Mg4La4Zn3CdIn4 (P-43m)

This crystal was modelled from MgLaZnIn (F-43m) by replacing 25% of the Zn by Cd in an ordered pattern.

r2SCAN: meta-GGA DFT (our DFT code), gave the structure
PBEsol: plane-wave DFT (our DFT code), relaxed for itself
r2SCAN+D3(BJ)+SOC: meta-GGA DFT (our DFT code), relaxed for itself

Computing times, on virtual CPUs of a shared AMD EPYC server
Method | k-points | One run
r2SCAN (our DFT code) | 3×3×3 | 51 s on 1 CPU
PBEsol (our DFT code) | 3×3×3 | 32 s on 1 CPU
r2SCAN+D3(BJ)+SOC (our DFT code) | 3×3×3 | 58 s on 2 CPUs
HSE06 (our DFT code) | 2×2×2 | 85 s on 1 CPU
HSE06 (VASP) | 2×2×2 | not given
One run is the wall time to compute the 16-atom cell from scratch, at fixed geometry with those k-points, plus any analysis of its bands, orbitals and charges, which differs between methods. Semilocal runs correct the energies, forces and stresses of HSE06 (our DFT code) for a coarse k-mesh, and a single run's time leaves them out.

The crystal is cubic (P-43m). Its primitive cell in extended XYZ format, in Å:
16
Lattice="-7.3596 0 0 0 0 -7.3596 0 -7.3596 0" pbc="T T T"
Mg -3.69 -3.69 -3.69
Mg -3.69 -7.35 -7.35
Mg -7.35 -7.35 -3.69
Mg -7.35 -3.69 -7.35
Cd -1.84 -1.84 -1.84
Zn -1.84 -5.52 -5.52
Zn -5.52 -5.52 -1.84
Zn -5.52 -1.84 -5.52
In -5.52 -5.52 -5.52
In -5.52 -1.84 -1.84
In -1.84 -1.84 -5.52
In -1.84 -5.52 -1.84
La -7.327 -7.327 -7.327
La -7.327 -3.712 -3.712
La -3.712 -3.712 -7.327
La -3.712 -7.327 -3.712

Formation energy (eV/atom): r2SCAN gives −0.423, PBEsol gives −0.376, r2SCAN+D3(BJ)+SOC gives −0.425
Volume per atom (Å³): r2SCAN gives 24.91, PBEsol gives 24.06, r2SCAN+D3(BJ)+SOC gives 24.36
Bulk modulus (GPa): PBEsol gives 55
Shear modulus (GPa): PBEsol gives 30

It has no band gap in r2SCAN. It has none in HSE06 either. The hybrid PBE0 in our DFT code has no result, as it ends with partly filled bands, in which exact exchange at long range can trap a run.

At 0 K, PBEsol finds no imaginary vibration at the zone centre.